Relaxed structures: ZrNbN2

Shear strain was applied to ZrNbN2 between [1-100] and [0001]. The strain is the decrease of the right angle between them, in hundredths of a radian. Only the atoms relaxed in the strained cells.

ZrNbN2 (P3m1), +0.75% shear strain between [1-100] and [0001], relaxed in LDA (VASP):
{"group": "Cm", "cell": {"a": 5.687, "b": 3.283, "c": 5.857, "beta": 90.43}, "sites": [["N", "2a", 0.1662, 0.5, 0.3726], ["N", "2a", 0.3329, 0, 0.8579], ["Nb", "2a", 0.3339, 0, 0.5203], ["Zr", "2a", 0.1671, 0.5, 0.0192]]}

ZrNbN2 (P3m1), +1.5% shear strain between [1-100] and [0001], relaxed in LDA (VASP):
{"group": "Cm", "cell": {"a": 5.687, "b": 3.283, "c": 5.857, "beta": 90.86}, "sites": [["N", "2a", 0.1655, 0.5, 0.3726], ["N", "2a", 0.3327, 0, 0.858], ["Nb", "2a", 0.3342, 0, 0.5203], ["Zr", "2a", 0.1676, 0.5, 0.0192]]}

ZrNbN2 (P3m1), +2.25% shear strain between [1-100] and [0001], relaxed in LDA (VASP):
{"group": "Cm", "cell": {"a": 5.687, "b": 3.283, "c": 5.857, "beta": 91.29}, "sites": [["N", "2a", 0.1645, 0.5, 0.3726], ["N", "2a", 0.3328, 0, 0.8579], ["Nb", "2a", 0.3343, 0, 0.5204], ["Zr", "2a", 0.1684, 0.5, 0.0192]]}
